Magnetic moments of EuInSbBi (P6/mmm)

The starting structure is that of LaGaBi2 (P6/mmm), with La replaced by Eu, the Bi on one of its sites replaced by Sb, and Ga replaced by In.

Method
VASP relaxed the atoms and the lattice in PBE+U, with PBE PAW potentials (In_d, Sb, Eu, Bi), a 520 eV cutoff, Gaussian smearing of 0.1 eV, U = 6 eV on Eu f and 2×2×6 k-points along the computed cell's own vectors. The spins are collinear and spin–orbit coupling is left out, so no moment has an orbital part. An atom's moment is the part within a sphere round it, so the atoms' moments needn't add up to the cell's. In a test, a search of spin orders like the one below ended with antiparallel spins for three in four known antiferromagnets, and with parallel ones for seven in eight ferromagnets.

Computing times, on virtual CPUs of a shared Intel Xeon server
Method | k-points | Work | Runs | Total CPU time
PBE+U (VASP) | 2×2×6 | 1 cell of 24 atoms, relaxed | 8 | 77 h
A total includes any relaxation, mostly from another method's geometry, and further runs for band edges, spin states, other properties or references, whose cells and meshes can differ.

The PBE+U formation energy is against the pure elements, each relaxed by the same method, and has no fitted corrections. In a test on known compounds, such values lay typically 0.05 eV per atom from measured enthalpies, and over 0.18 in one case of ten. It doesn't show whether the crystal is stable against other compounds.

Structure
The crystal is hexagonal (P6/mmm). Its 24-atom cell in fractional coordinates:
a, b, c = 14.542, 14.542, 4.277 Å; α, β, γ = 90°, 90°, 120°
In 0.803 0 0.5
In 0 0.803 0.5
In 0.197 0.197 0.5
In 0.197 0 0.5
In 0 0.197 0.5
In 0.803 0.803 0.5
Sb 0.66 0 0
Sb 0 0.66 0
Sb 0.34 0.34 0
Sb 0.34 0 0
Sb 0 0.34 0
Sb 0.66 0.66 0
Eu 0.2287 0.4573 0.5
Eu 0.5427 0.7713 0.5
Eu 0.2287 0.7713 0.5
Eu 0.7713 0.5427 0.5
Eu 0.7713 0.2287 0.5
Eu 0.4573 0.2287 0.5
Bi 0.5 0 0.5
Bi 0 0.5 0.5
Bi 0.5 0.5 0.5
Bi 0.3333 0.6667 0
Bi 0.6667 0.3333 0
Bi 0 0 0

Spin moments in μB, in the same order of atoms:
PBE+U: 0.00 0.00 0.00 0.00 0.00 0.00 0.00 0.00 0.00 0.02 0.00 −0.02 6.74 6.74 −6.74 6.74 −6.74 −6.74 0.02 0.00 −0.02 −0.02 0.02 0.00

Results
Property | Method and value
Net spin moment of the 24-atom cell | PBE+U gives 0.00 μB
Formation energy | PBE+U gives −0.393 eV/atom
Volume | PBE+U gives 32.64 Å³ per atom

In PBE+U the state given has antiparallel spins that cancel, and no gap or one of under 0.1 eV. Its spins started with sizes of 7 μB on Eu. The crystal was first relaxed from a start with parallel spins, and two other patterns of signs were then tried at that geometry. The lower lay 6 meV per atom of Eu below the first state, so it was relaxed in its turn and is the one given. The first had parallel spins, with a net moment of 42.24 μB for this cell. So small a difference leaves the true order open. The relaxation kept the symmetry of the atoms and their starting spins. Any distortions of under 0.02 Å were then averaged out.